MgTaAu2 (Pmmm)

This crystal was modelled from MgTaIr2 (Pmmm) by replacing Ir by Au.

Method
Structure relaxed by PBEsol in our DFT code. Relaxed separately: the hybrid HSE06 (our DFT code).

Computing times, on virtual CPUs of a shared AMD EPYC server
Method | k-points | One run
PBEsol (our DFT code) | 13×11×6 | 43 s on 1 CPU
r2SCAN (our DFT code) | 13×11×6 | 40 s on 1 CPU
MS-B86bl (VASP) | 13×11×6 | not given
HSE03+SOC (our DFT code) | 11×9×5 | 2 min on 12 CPUs
HSE06 (our DFT code) | 11×9×5 | 45 s on 4 CPUs
One run is the wall time to compute the 4-atom cell from scratch, at fixed geometry with those k-points, plus any analysis of its bands, orbitals and charges, which differs between methods.

The cell's proportions changed by 53% as it relaxed. The relaxed crystal lies within 0.1 Å of the higher symmetry P4/mmm. In a test of crystals so near a higher symmetry, about one in twenty had stopped over 1 meV per atom short of its minimum. The plasma energy is the unscreened one, from the bands' slopes on the Fermi surface, which was sampled on a fine grid of its own, and not on the k-mesh. It is not the plasmon's energy, which is shifted by transitions between bands. Among metals that have been measured, Drude fits to optical data mostly come within 10% of such values for simple and noble metals. They are up to about 40% lower for transition metals and their compounds, and lower still for strongly correlated ones. The mean over directions is a root mean square. Spin-orbit coupling can matter with Au and Ta: in tests on metals with 5d elements, it lowered the plasma energy by 5% typically and 17% at most. The resistivity is only the part that phonons cause in a perfect, ordered crystal, by the Boltzmann equation with harmonic phonons and no thermal expansion. In tests, half of 74 compounds measured 1.1 to 2 times r2SCAN's value, or 1.2 to 2.1 times PBEsol's, in part from their defects. A quarter measured more, carbides often several times as much, and a few about a third less than was computed. Spin-orbit coupling is left out, and can matter with Au or Ta: in tests with Ta, W, Re, Ir and Pt, leaving it out put the resistivity 4 to 36% low. The mean over directions is the inverse of the mean conductivity, and is near a polycrystal's value. HSE06 tends to make a metal's bands too wide and its moments too large, so a GGA is often nearer to measurement.

Structure
{"space_group": "Pmmm (No. 47)", "abc_angstrom": [2.945, 2.973, 7.808], "angles": [90, 90, 90], "sites": [["Mg", "1a", 0, 0, 0], ["Ta", "1c", 0, 0, 0.5], ["Au", "2t", 0.5, 0.5, 0.2504]]}

Stability
At 0 K, PBEsol finds no imaginary vibration in a supercell of 128 atoms.

Properties
Method | Formation energy (eV/atom) | Volume per atom (Å³) | Resistivity from phonons at 300 K (mean over directions), in μΩ cm | Drude plasma energy (mean over directions), in eV
PBEsol | −0.292 | 17.09 | 13.3 | 6.81
HSE06 | −0.255 | 17.43 | n/a | n/a

It has no band gap in PBEsol. It has none in HSE03+SOC or HSE06 either.